Relaxed structures: ScGe2NbO8

In ScGe2NbO8, one Ge atom in 4 (site 1 of 2) was replaced by Ga, In or Sb. All runs used one cell of 24 atoms, in which the atoms and the lattice relaxed.

Sb substituting for Ge (site 1 of 2) in ScGe2NbO8 (I-4), 1 in 4, spin-polarized, relaxed in PBEsol:
24
Lattice="-2.3409 -2.4562 -5.31 2.3409 2.4562 -5.31 4.8096 -5.0413 0" pbc="T T T"
Nb 2.405 -2.521 -10.422
O 3.606 -3.548 -8.922
O 1.204 -1.493 -8.922
Ge 4.762 -2.622 -7.95
Ge 0.048 -2.419 -7.95
O 1.235 -3.413 -7.065
O 3.575 -1.628 -7.065
O 5.815 -3.725 -6.99
O -1.006 -1.317 -6.99
O 3.401 -4.044 -6.057
O 1.409 -0.997 -6.057
Ge 2.405 -2.521 -5.679
Nb 0 0 -5.155
O 1.179 -3.426 -4.491
O 3.63 -1.615 -4.491
O 5.793 -3.548 -4.388
O -0.984 -1.493 -4.388
O 3.657 -4.147 -3.468
O 1.153 -0.894 -3.468
Sc 0.108 -2.504 -2.702
Sc 4.702 -2.537 -2.702
O 3.67 -3.419 -0.926
O 1.139 -1.622 -0.926
Sb 0 0 -0.265
